Relaxed structures: Pd2AgAu

In Pd2AgAu, every Pd atom was replaced by Ni, Cu or Pt. Each began in the structure of Pd2AgAu, and the atoms and the lattice relaxed within its symmetry.

Pd2AgAu (P2/m), relaxed in LDA (VASP):
{"group": "P2/m", "cell": {"a": 4.816, "b": 2.775, "c": 4.819, "beta": 109.43}, "sites": [["Ag", "1g", 0.5, 0, 0.5], ["Au", "1e", 0.5, 0.5, 0], ["Pd", "1a", 0, 0, 0], ["Pd", "1f", 0, 0.5, 0.5]]}

Pd2AgAu (P2/m), relaxed in MS-PBEl (VASP):
{"group": "P2/m", "cell": {"a": 4.886, "b": 2.808, "c": 4.89, "beta": 109.58}, "sites": [["Ag", "1g", 0.5, 0, 0.5], ["Au", "1e", 0.5, 0.5, 0], ["Pd", "1a", 0, 0, 0], ["Pd", "1f", 0, 0.5, 0.5]]}

Ni2AgAu (P2/m), spin-polarized, relaxed in r2SCAN (our DFT code):
{"group": "P2/m", "cell": {"a": 4.608, "b": 2.745, "c": 4.808, "beta": 110.77}, "sites": [["Ag", "1g", 0.5, 0, 0.5], ["Au", "1e", 0.5, 0.5, 0], ["Ni", "1a", 0, 0, 0], ["Ni", "1f", 0, 0.5, 0.5]]}

Ni2AgAu (P2/m), spin-polarized, relaxed in LDA (VASP):
{"group": "P2/m", "cell": {"a": 4.499, "b": 2.701, "c": 4.694, "beta": 110.54}, "sites": [["Ag", "1g", 0.5, 0, 0.5], ["Au", "1e", 0.5, 0.5, 0], ["Ni", "1a", 0, 0, 0], ["Ni", "1f", 0, 0.5, 0.5]]}

Ni2AgAu (P2/m), spin-polarized, relaxed in MS-PBEl (VASP):
{"group": "P2/m", "cell": {"a": 4.603, "b": 2.739, "c": 4.809, "beta": 110.76}, "sites": [["Ag", "1g", 0.5, 0, 0.5], ["Au", "1e", 0.5, 0.5, 0], ["Ni", "1a", 0, 0, 0], ["Ni", "1f", 0, 0.5, 0.5]]}

Cu2AgAu (P2/m), relaxed in PBEsol (our DFT code):
{"group": "P2/m", "cell": {"a": 4.57, "b": 2.782, "c": 4.826, "beta": 110.81}, "sites": [["Ag", "1g", 0.5, 0, 0.5], ["Au", "1e", 0.5, 0.5, 0], ["Cu", "1a", 0, 0, 0], ["Cu", "1f", 0, 0.5, 0.5]]}

Cu2AgAu (P2/m), relaxed in LDA (VASP):
{"group": "P2/m", "cell": {"a": 4.514, "b": 2.762, "c": 4.784, "beta": 110.86}, "sites": [["Ag", "1g", 0.5, 0, 0.5], ["Au", "1e", 0.5, 0.5, 0], ["Cu", "1a", 0, 0, 0], ["Cu", "1f", 0, 0.5, 0.5]]}

Cu2AgAu (P2/m), relaxed in MS-PBEl (VASP):
{"group": "P2/m", "cell": {"a": 4.577, "b": 2.801, "c": 4.826, "beta": 110.61}, "sites": [["Ag", "1g", 0.5, 0, 0.5], ["Au", "1e", 0.5, 0.5, 0], ["Cu", "1a", 0, 0, 0], ["Cu", "1f", 0, 0.5, 0.5]]}

Cu2AgAu (P2/m), relaxed in HSE06 (our DFT code):
{"group": "P2/m", "cell": {"a": 4.688, "b": 2.788, "c": 4.95, "beta": 111.34}, "sites": [["Ag", "1g", 0.5, 0, 0.5], ["Au", "1e", 0.5, 0.5, 0], ["Cu", "1a", 0, 0, 0], ["Cu", "1f", 0, 0.5, 0.5]]}

Pt2AgAu (P2/m), relaxed in r2SCAN (our DFT code):
{"group": "P2/m", "cell": {"a": 4.867, "b": 2.804, "c": 5.009, "beta": 109.15}, "sites": [["Ag", "1g", 0.5, 0, 0.5], ["Au", "1f", 0, 0.5, 0.5], ["Pt", "1a", 0, 0, 0], ["Pt", "1e", 0.5, 0.5, 0]]}

Pt2AgAu (P2/m), relaxed in LDA (VASP):
{"group": "P2/m", "cell": {"a": 4.806, "b": 2.77, "c": 4.92, "beta": 109.19}, "sites": [["Ag", "1g", 0.5, 0, 0.5], ["Au", "1f", 0, 0.5, 0.5], ["Pt", "1a", 0, 0, 0], ["Pt", "1e", 0.5, 0.5, 0]]}

Pt2AgAu (P2/m), relaxed in MS-PBEl (VASP):
{"group": "P2/m", "cell": {"a": 4.831, "b": 2.782, "c": 4.97, "beta": 109.17}, "sites": [["Ag", "1g", 0.5, 0, 0.5], ["Au", "1f", 0, 0.5, 0.5], ["Pt", "1a", 0, 0, 0], ["Pt", "1e", 0.5, 0.5, 0]]}

Pt2AgAu (P2/m), relaxed in HISS (our DFT code):
{"group": "P2/m", "cell": {"a": 4.826, "b": 2.794, "c": 4.992, "beta": 107.65}, "sites": [["Ag", "1g", 0.5, 0, 0.5], ["Au", "1f", 0, 0.5, 0.5], ["Pt", "1a", 0, 0, 0], ["Pt", "1e", 0.5, 0.5, 0]]}

Pt2AgAu (P2/m), relaxed in HSE06 (our DFT code):
{"group": "P2/m", "cell": {"a": 4.84, "b": 2.801, "c": 4.997, "beta": 107.8}, "sites": [["Ag", "1g", 0.5, 0, 0.5], ["Au", "1f", 0, 0.5, 0.5], ["Pt", "1a", 0, 0, 0], ["Pt", "1e", 0.5, 0.5, 0]]}

Cu2AgAu (P2/m), held on the lattice of Pd2AgAu, relaxed in r2SCAN (our DFT code):
{"group": "P2/m", "cell": {"a": 4.895, "b": 2.831, "c": 4.92, "beta": 109.57}, "sites": [["Ag", "1g", 0.5, 0, 0.5], ["Au", "1e", 0.5, 0.5, 0], ["Cu", "1a", 0, 0, 0], ["Cu", "1f", 0, 0.5, 0.5]]}

Cu2AgAu (P2/m), held on the lattice of Pd2AgAu, relaxed in PBEsol (our DFT code):
{"group": "P2/m", "cell": {"a": 4.86, "b": 2.799, "c": 4.865, "beta": 109.52}, "sites": [["Ag", "1g", 0.5, 0, 0.5], ["Au", "1e", 0.5, 0.5, 0], ["Cu", "1a", 0, 0, 0], ["Cu", "1f", 0, 0.5, 0.5]]}

Cu2AgAu (P2/m), held on the lattice of Pd2AgAu, relaxed in LDA (VASP):
{"group": "P2/m", "cell": {"a": 4.816, "b": 2.775, "c": 4.819, "beta": 109.43}, "sites": [["Ag", "1g", 0.5, 0, 0.5], ["Au", "1e", 0.5, 0.5, 0], ["Cu", "1a", 0, 0, 0], ["Cu", "1f", 0, 0.5, 0.5]]}

Cu2AgAu (P2/m), held on the lattice of Pd2AgAu, relaxed in MS-PBEl (VASP):
{"group": "P2/m", "cell": {"a": 4.886, "b": 2.809, "c": 4.89, "beta": 109.57}, "sites": [["Ag", "1g", 0.5, 0, 0.5], ["Au", "1e", 0.5, 0.5, 0], ["Cu", "1a", 0, 0, 0], ["Cu", "1f", 0, 0.5, 0.5]]}

Cu2AgAu (P2/m), held on the lattice of Pd2AgAu, relaxed in HSE06 (our DFT code):
{"group": "P2/m", "cell": {"a": 4.879, "b": 2.854, "c": 4.944, "beta": 109.93}, "sites": [["Ag", "1g", 0.5, 0, 0.5], ["Au", "1e", 0.5, 0.5, 0], ["Cu", "1a", 0, 0, 0], ["Cu", "1f", 0, 0.5, 0.5]]}
